Crystal record: Fe5Ni (Cmmm)

The starting structure is that of Fe (Im-3m), with 1/6 of the Fe replaced by Ni in one ordered arrangement.

The geometry is from PBEsol (420 eV cutoff) under symmetry constraints. Values from the machine-learned potential SevenNet-0 follow a separate relaxation.

Computing times, on virtual CPUs of a shared Intel Xeon (Granite Rapids) server
Method | k-points | One run
PBEsol | 18×18×4 | 65 s on 12 CPUs
SevenNet-0 | n/a | under 1 s on 1 CPU
One run is the wall time to compute the 6-atom cell from scratch, at fixed geometry with those k-points, plus any analysis of its bands, orbitals and charges, which differs between methods.

The density of states is a broadened average over interpolated bands, and can be 20% or more from the value at the Fermi level itself. The spins were started parallel, and another order may lie lower.

The crystal is orthorhombic (Cmmm). Its primitive cell in extended XYZ format, in Å:
6
Lattice="1.4063 -1.9604 0 1.4063 1.9604 0 0 0 11.7887" pbc="T T T"
Fe 0 0 7.86
Fe 1.406 0 9.834
Fe 1.406 0 1.955
Fe 0 0 3.929
Fe 1.406 0 5.894
Ni 0 0 0

Formation energy (eV/atom): PBEsol gives 0.017, SevenNet-0 gives 0.006
Spin moment per atom (μB): PBEsol gives 1.92
Volume per atom (Å³): PBEsol gives 10.83, SevenNet-0 gives 11.39
Bulk modulus (GPa): SevenNet-0 gives 82
Density of states at E_F (states/eV per atom): PBEsol gives 1.04
Highest phonon at Γ (cm⁻¹): PBEsol gives 332, SevenNet-0 gives 271

It has no band gap in PBEsol, and the states at the Fermi level are mainly Fe d. The force field EAM disagrees on the bulk modulus, giving 183 GPa.

At 0 K, PBEsol finds a vibration that is very soft or unstable.